Relaxed structures: TiVInC

In TiVInC, every V atom was replaced by Mn, Mo or W. Each began in the structure of TiVInC, and the atoms and the lattice relaxed within its symmetry.

TiVInC (P63mc), relaxed in LDA (GPAW):
{"group": "P6_3mc", "cell": {"a": 3.02, "c": 13.569}, "sites": [["C", "2a", 0, 0, 0.4185], ["In", "2b", "1/3", "2/3", 0.6764], ["Ti", "2b", "1/3", "2/3", 0.0014], ["V", "2b", "1/3", "2/3", 0.3437]]}

TiVInC (P63mc), relaxed in r2SCAN+rVV10 (our DFT code):
{"group": "P6_3mc", "cell": {"a": 3.062, "c": 13.764}, "sites": [["C", "2a", 0, 0, 0.4185], ["In", "2b", "1/3", "2/3", 0.6765], ["Ti", "2b", "1/3", "2/3", 0.0007], ["V", "2b", "1/3", "2/3", 0.3443]]}

TiVInC (P63mc), relaxed in HSE03 (our DFT code):
{"group": "P6_3mc", "cell": {"a": 3.071, "c": 13.706}, "sites": [["C", "2a", 0, 0, 0.4183], ["In", "2b", "1/3", "2/3", 0.6768], ["Ti", "2b", "1/3", "2/3", 0.9987], ["V", "2b", "1/3", "2/3", 0.3462]]}

TiVInC (P63mc), relaxed in HSE06 (our DFT code):
{"group": "P6_3mc", "cell": {"a": 3.068, "c": 13.69}, "sites": [["C", "2a", 0, 0, 0.4183], ["In", "2b", "1/3", "2/3", 0.6769], ["Ti", "2b", "1/3", "2/3", 0.9986], ["V", "2b", "1/3", "2/3", 0.3462]]}

TiMnInC (P63mc), spin-polarized, relaxed in PBEsol (our DFT code):
{"group": "P6_3mc", "cell": {"a": 3.055, "c": 13.158}, "sites": [["C", "2a", 0, 0, 0.4111], ["In", "2b", "1/3", "2/3", 0.6812], ["Mn", "2b", "1/3", "2/3", 0.3493], ["Ti", "2b", "1/3", "2/3", 0.9985]]}

TiMnInC (P63mc), spin-polarized, relaxed in r2SCAN+rVV10 (our DFT code):
{"group": "P6_3mc", "cell": {"a": 3.107, "c": 13.592}, "sites": [["C", "2a", 0, 0, 0.4213], ["In", "2b", "1/3", "2/3", 0.6765], ["Mn", "2b", "1/3", "2/3", 0.3432], ["Ti", "2b", "1/3", "2/3", 0.9991]]}

TiMnInC (P63mc), spin-polarized, relaxed in HSE03 (our DFT code):
{"group": "P6_3mc", "cell": {"a": 3.153, "c": 13.943}, "sites": [["C", "2a", 0, 0, 0.4288], ["In", "2b", "1/3", "2/3", 0.6728], ["Mn", "2b", "1/3", "2/3", 0.341], ["Ti", "2b", "1/3", "2/3", 0.9974]]}

TiMoInC (P63mc), relaxed in PBEsol (our DFT code):
{"group": "P6_3mc", "cell": {"a": 3.081, "c": 13.945}, "sites": [["C", "2a", 0, 0, 0.4233], ["In", "2b", "1/3", "2/3", 0.673], ["Mo", "2b", "1/3", "2/3", 0.3415], ["Ti", "2b", "1/3", "2/3", 0.0021]]}

TiMoInC (P63mc), relaxed in r2SCAN+rVV10 (our DFT code):
{"group": "P6_3mc", "cell": {"a": 3.095, "c": 13.997}, "sites": [["C", "2a", 0, 0, 0.4235], ["In", "2b", "1/3", "2/3", 0.6732], ["Mo", "2b", "1/3", "2/3", 0.3413], ["Ti", "2b", "1/3", "2/3", 0.0021]]}

TiMoInC (P63mc), relaxed in HSE03 (our DFT code):
{"group": "P6_3mc", "cell": {"a": 3.095, "c": 13.997}, "sites": [["C", "2a", 0, 0, 0.4233], ["In", "2b", "1/3", "2/3", 0.6739], ["Mo", "2b", "1/3", "2/3", 0.3424], ["Ti", "2b", "1/3", "2/3", 0.0004]]}

TiWInC (P63mc), relaxed in PBEsol (our DFT code):
{"group": "P6_3mc", "cell": {"a": 3.075, "c": 13.984}, "sites": [["C", "2a", 0, 0, 0.4239], ["In", "2b", "1/3", "2/3", 0.6721], ["Ti", "2b", "1/3", "2/3", 0.0027], ["W", "2b", "1/3", "2/3", 0.3413]]}

TiWInC (P63mc), relaxed in LDA (GPAW):
{"group": "P6_3mc", "cell": {"a": 3.051, "c": 13.836}, "sites": [["C", "2a", 0, 0, 0.4237], ["In", "2b", "1/3", "2/3", 0.6719], ["Ti", "2b", "1/3", "2/3", 0.0034], ["W", "2b", "1/3", "2/3", 0.341]]}

TiWInC (P63mc), relaxed in r2SCAN+rVV10 (our DFT code):
{"group": "P6_3mc", "cell": {"a": 3.084, "c": 14.036}, "sites": [["C", "2a", 0, 0, 0.4238], ["In", "2b", "1/3", "2/3", 0.6725], ["Ti", "2b", "1/3", "2/3", 0.0027], ["W", "2b", "1/3", "2/3", 0.341]]}

TiWInC (P63mc), relaxed in HSE03 (our DFT code):
{"group": "P6_3mc", "cell": {"a": 3.083, "c": 14.07}, "sites": [["C", "2a", 0, 0, 0.4241], ["In", "2b", "1/3", "2/3", 0.6726], ["Ti", "2b", "1/3", "2/3", 0.0015], ["W", "2b", "1/3", "2/3", 0.3417]]}

TiWInC (P63mc), relaxed in HSE06 (our DFT code):
{"group": "P6_3mc", "cell": {"a": 3.081, "c": 14.056}, "sites": [["C", "2a", 0, 0, 0.4241], ["In", "2b", "1/3", "2/3", 0.6727], ["Ti", "2b", "1/3", "2/3", 0.0015], ["W", "2b", "1/3", "2/3", 0.3417]]}
